Relaxed structures: Ga3Al5Sb8

One point defect at a time was put into Ga3Al5Sb8: Ga vacancy (site 3 of 3); Sb interstitial. The perfect cell has 48 atoms. Its lattice was held, and the atoms relaxed.

Ga3Al5Sb8 (R3m), relaxed in r2SCAN:
{"group": "R3m", "cell": {"a": 4.358, "c": 85.341}, "sites": [["Al", "3a", 0, 0, 0.0001], ["Al", "3a", 0, 0, 0.1251], ["Al", "3a", 0, 0, 0.2497], ["Al", "3a", 0, 0, 0.6249], ["Al", "3a", 0, 0, 0.7499], ["Ga", "3a", 0, 0, 0.3751], ["Ga", "3a", 0, 0, 0.5001], ["Ga", "3a", 0, 0, 0.8748], ["Sb", "3a", 0, 0, 0.0314], ["Sb", "3a", 0, 0, 0.1565], ["Sb", "3a", 0, 0, 0.2811], ["Sb", "3a", 0, 0, 0.4062], ["Sb", "3a", 0, 0, 0.5312], ["Sb", "3a", 0, 0, 0.6563], ["Sb", "3a", 0, 0, 0.7813], ["Sb", "3a", 0, 0, 0.906]]}

Ga3Al5Sb8 (R3m), relaxed in PBEsol:
{"group": "R3m", "cell": {"a": 4.343, "c": 85.035}, "sites": [["Al", "3a", 0, 0, 0.25], ["Al", "3a", 0, 0, 0.3751], ["Al", "3a", 0, 0, 0.7503], ["Al", "3a", 0, 0, 0.8748], ["Al", "3a", 0, 0, 0.9999], ["Ga", "3a", 0, 0, 0.1252], ["Ga", "3a", 0, 0, 0.4999], ["Ga", "3a", 0, 0, 0.6249], ["Sb", "3a", 0, 0, 0.0941], ["Sb", "3a", 0, 0, 0.2187], ["Sb", "3a", 0, 0, 0.3437], ["Sb", "3a", 0, 0, 0.4688], ["Sb", "3a", 0, 0, 0.5938], ["Sb", "3a", 0, 0, 0.7189], ["Sb", "3a", 0, 0, 0.8435], ["Sb", "3a", 0, 0, 0.9686]]}

Ga3Al5Sb8 (R3m), relaxed in r2SCAN+D3(BJ)-ATM:
{"group": "R3m", "cell": {"a": 4.34, "c": 84.993}, "sites": [["Al", "3a", 0, 0, 0.0001], ["Al", "3a", 0, 0, 0.1251], ["Al", "3a", 0, 0, 0.2497], ["Al", "3a", 0, 0, 0.6249], ["Al", "3a", 0, 0, 0.75], ["Ga", "3a", 0, 0, 0.3751], ["Ga", "3a", 0, 0, 0.5001], ["Ga", "3a", 0, 0, 0.8748], ["Sb", "3a", 0, 0, 0.0314], ["Sb", "3a", 0, 0, 0.1565], ["Sb", "3a", 0, 0, 0.2811], ["Sb", "3a", 0, 0, 0.4062], ["Sb", "3a", 0, 0, 0.5312], ["Sb", "3a", 0, 0, 0.6563], ["Sb", "3a", 0, 0, 0.7813], ["Sb", "3a", 0, 0, 0.906]]}

A neutral Ga vacancy (site 3 of 3) in Ga3Al5Sb8 (R3m), 48-atom cell, relaxed in r2SCAN:
47
Lattice="0 -7.5477 0 -6.5365 3.7739 0 2.1788 -1.2579 -28.4471" pbc="T T T"
Sb -4.351 -2.514 -27.63
Sb 0.002 -2.522 -27.63
Sb -2.181 1.259 -27.629
Al -4.35 -2.513 -24.945
Al 0.001 -2.524 -24.945
Al -2.184 1.261 -24.944
Sb -2.178 -3.774 -24.025
Sb -4.357 -0.001 -24.025
Sb 0.002 -0.001 -24.04
Al -2.179 -3.774 -21.338
Al -4.358 0 -21.338
Al 0.001 0 -21.349
Sb 0 -5.034 -20.437
Sb -2.177 -1.257 -20.437
Sb -4.358 2.516 -20.437
Ga -0.001 -5.033 -17.764
Ga -2.178 -1.256 -17.764
Ga -4.358 2.516 -17.764
Sb -4.358 -2.515 -16.878
Sb 0 -2.516 -16.878
Sb -2.18 1.258 -16.872
Ga -4.358 -2.515 -14.21
Ga -0.001 -2.516 -14.21
Ga -2.18 1.259 -14.202
Sb -2.179 -3.769 -13.315
Sb -4.362 -0.002 -13.315
Sb 0.002 -0.001 -13.316
Al -2.18 -3.769 -10.619
Al -4.363 -0.001 -10.619
Al 0.002 -0.001 -10.62
Sb -0.012 -5.038 -9.723
Sb -2.18 -1.245 -9.723
Sb -4.348 2.511 -9.723
Al -0.052 -5.061 -7.014
Al -2.18 -1.198 -7.014
Al -4.309 2.488 -7.015
Sb -4.359 -2.515 -6.192
Sb -0.001 -2.515 -6.192
Sb -2.181 1.259 -5.958
Ga -4.357 -2.516 -3.52
Ga 0.001 -2.516 -3.52
Sb -2.178 -3.993 -2.8
Sb -4.167 0.109 -2.8
Sb -0.188 0.108 -2.798
Al -2.177 -3.792 -0.115
Al -4.341 0.008 -0.115
Al -0.013 0.007 -0.115

A neutral Ga vacancy (site 3 of 3) in Ga3Al5Sb8 (R3m), 48-atom cell, relaxed in PBEsol:
47
Lattice="0 -7.5228 0 -6.5149 3.7614 0 2.1716 -1.2538 -28.345" pbc="T T T"
Sb -4.335 -2.504 -27.562
Sb 0.001 -2.517 -27.562
Sb -2.178 1.258 -27.562
Al -4.334 -2.503 -24.881
Al 0 -2.518 -24.881
Al -2.18 1.258 -24.88
Sb -2.171 -3.761 -23.955
Sb -4.343 0 -23.955
Sb 0.001 0 -23.979
Al -2.172 -3.761 -21.273
Al -4.344 0 -21.273
Al 0 0 -21.29
Sb -0.001 -5.018 -20.368
Sb -2.169 -1.252 -20.368
Sb -4.345 2.508 -20.368
Ga -0.002 -5.017 -17.701
Ga -2.171 -1.251 -17.701
Ga -4.344 2.508 -17.701
Sb -4.343 -2.507 -16.814
Sb 0 -2.508 -16.814
Sb -2.173 1.254 -16.804
Ga -4.343 -2.507 -14.152
Ga -0.001 -2.508 -14.152
Ga -2.173 1.255 -14.137
Sb -2.172 -3.755 -13.254
Sb -4.349 -0.003 -13.254
Sb 0.004 -0.002 -13.255
Al -2.173 -3.753 -10.563
Al -4.351 -0.003 -10.563
Al 0.006 -0.004 -10.564
Sb -0.016 -5.024 -9.659
Sb -2.172 -1.235 -9.659
Sb -4.329 2.499 -9.659
Al -0.077 -5.059 -6.958
Al -2.172 -1.165 -6.958
Al -4.268 2.464 -6.958
Sb -4.344 -2.507 -6.155
Sb 0 -2.507 -6.155
Sb -2.173 1.254 -5.78
Ga -4.342 -2.507 -3.49
Ga 0 -2.509 -3.49
Sb -2.171 -4.048 -2.835
Sb -4.095 0.143 -2.835
Sb -0.245 0.141 -2.835
Al -2.171 -3.784 -0.153
Al -4.323 0.011 -0.153
Al -0.018 0.01 -0.154

A neutral Sb interstitial in Ga3Al5Sb8 (R3m), 48-atom cell, relaxed in r2SCAN:
49
Lattice="0 -7.5477 0 -6.5365 3.7739 0 2.1788 -1.2579 -28.4471" pbc="T T T"
Sb 2.108 -6.344 -27.591
Sb -0.047 -2.59 -27.595
Sb -2.242 1.174 -27.592
Al -0.033 -2.66 -24.935
Al -4.456 -2.592 -24.931
Al -2.283 1.095 -24.932
Sb -2.271 -3.904 -24.184
Sb -0.077 -0.145 -24.073
Sb -4.43 -0.125 -23.914
Al -2.313 -3.926 -21.565
Al -0.057 -0.273 -21.419
Al -4.425 -0.154 -21.157
Sb -0.175 -5.269 -20.734
Sb -2.211 -1.513 -20.493
Sb -4.39 2.418 -20.432
Ga -4.444 -0.309 -18.259
Ga -1.957 -2.608 -18.069
Sb -0.602 -4.815 -17.978
Ga -4.391 2.468 -17.725
Sb -4.208 -2.61 -16.788
Sb -2.295 0.857 -16.717
Sb -0.222 -1.398 -16.61
Ga -2.14 -6.129 -14.106
Ga -4.29 -2.389 -14.141
Ga -0.01 -2.281 -14.117
Sb -4.361 0.156 -13.327
Sb 0.044 -7.344 -13.179
Sb -2.132 -3.623 -13.245
Al -2.165 -3.669 -10.586
Al -4.372 0.111 -10.645
Al 0.009 -7.409 -10.538
Sb -4.351 -4.936 -9.725
Sb 0.009 -4.903 -9.681
Sb -2.191 -1.145 -9.74
Al -4.374 -4.991 -7.06
Al -2.205 -1.206 -7.071
Al -0.016 -4.97 -7.028
Sb -2.198 -6.249 -6.184
Sb -4.376 -2.478 -6.192
Sb -0.026 -2.459 -6.177
Ga -4.394 -2.523 -3.551
Ga -0.039 -2.513 -3.533
Ga -2.217 1.249 -3.542
Sb -2.222 -3.786 -2.682
Sb -4.398 -0.016 -2.68
Sb -0.036 -0.004 -2.67
Al -2.246 -3.839 -0.027
Al -4.413 -0.073 -0.022
Al -0.053 -0.056 -0.012

A neutral Sb interstitial in Ga3Al5Sb8 (R3m), 48-atom cell, relaxed in PBEsol:
49
Lattice="0 -7.5228 0 -6.5149 3.7614 0 2.1716 -1.2538 -28.345" pbc="T T T"
Sb 2.092 -6.315 -27.474
Sb -0.051 -2.563 -27.485
Sb -2.236 1.182 -27.471
Al -4.458 -2.558 -24.818
Al -0.041 -2.594 -24.831
Al -2.271 1.128 -24.813
Sb -2.26 -3.844 -24.08
Sb -0.086 -0.101 -23.907
Sb -4.431 -0.088 -23.83
Al -2.298 -3.843 -21.465
Al -0.104 -0.192 -21.239
Al -4.434 -0.091 -21.116
Sb -0.188 -5.159 -20.542
Sb -2.269 -1.44 -20.351
Sb -4.373 2.465 -20.36
Ga -4.568 0.002 -18.207
Sb -0.811 -4.655 -17.792
Ga -2.173 -2.247 -17.801
Ga -3.757 -4.834 -17.731
Sb -4.606 -2.493 -16.736
Sb 0.168 -1.595 -16.699
Sb -2.16 0.607 -16.683
Ga 0.051 -2.377 -14.158
Ga -2.129 -6.238 -14.094
Ga -4.307 -2.464 -14.101
Sb -2.105 -3.701 -13.319
Sb -4.333 0.059 -13.266
Sb 0.04 -7.443 -13.154
Al -2.156 -3.727 -10.642
Al -4.354 0.04 -10.604
Al 0.004 -7.469 -10.519
Sb -4.323 -4.979 -9.717
Sb -0.005 -4.957 -9.682
Sb -2.185 -1.228 -9.723
Al -2.196 -1.256 -7.061
Al -4.351 2.509 -7.055
Al -0.024 -4.998 -7.03
Sb -4.367 -2.508 -6.179
Sb -0.019 -2.493 -6.167
Sb -2.191 1.247 -6.169
Ga -4.383 -2.532 -3.544
Ga -0.038 -2.525 -3.528
Ga -2.211 1.225 -3.531
Sb -2.217 -3.788 -2.675
Sb -4.386 -0.032 -2.667
Sb -0.036 -0.021 -2.661
Al -2.244 -3.815 -0.021
Al -4.407 -0.064 -0.012
Al -0.052 -0.048 -0.008

A neutral Sb interstitial in Ga3Al5Sb8 (R3m), 48-atom cell, relaxed in r2SCAN+D3(BJ)-ATM:
49
Lattice="0 -7.5168 0 -6.5098 3.7584 0 2.1699 -1.2528 -28.3311" pbc="T T T"
Sb 2.098 -6.316 -27.476
Sb -0.047 -2.579 -27.482
Sb -2.233 1.169 -27.478
Al -4.439 -2.578 -24.826
Al -0.031 -2.648 -24.832
Al -2.274 1.091 -24.827
Sb -2.261 -3.887 -24.086
Sb -0.076 -0.143 -23.971
Sb -4.411 -0.122 -23.81
Al -2.3 -3.905 -21.477
Al -0.052 -0.271 -21.327
Al -4.407 -0.147 -21.067
Sb -0.171 -5.246 -20.646
Sb -2.201 -1.5 -20.408
Sb -4.366 2.414 -20.343
Ga -4.426 -0.297 -18.19
Ga -1.961 -2.603 -17.999
Sb -0.6 -4.799 -17.896
Ga -4.361 2.461 -17.648
Sb -4.206 -2.59 -16.718
Sb -0.219 -1.401 -16.551
Sb -2.284 0.841 -16.648
Ga -4.276 -2.378 -14.082
Ga -0.008 -2.276 -14.068
Ga -2.131 -6.105 -14.05
Sb -4.344 0.156 -13.276
Sb -2.123 -3.609 -13.198
Sb 0.043 -7.317 -13.126
Al -4.356 0.109 -10.605
Al 0.008 -7.381 -10.495
Al -2.156 -3.656 -10.548
Sb -4.333 -4.918 -9.687
Sb -2.184 -1.143 -9.704
Sb 0.008 -4.884 -9.643
Al -4.355 -4.972 -7.033
Al -0.016 -4.951 -7
Al -2.196 -1.204 -7.045
Sb -2.189 -6.226 -6.16
Sb -4.358 -2.469 -6.168
Sb -0.026 -2.449 -6.152
Ga -4.376 -2.514 -3.537
Ga -0.039 -2.504 -3.518
Ga -2.208 1.243 -3.527
Sb -2.213 -3.772 -2.672
Sb -4.38 -0.017 -2.67
Sb -0.036 -0.004 -2.659
Al -2.238 -3.823 -0.027
Al -4.396 -0.073 -0.021
Al -0.052 -0.055 -0.011
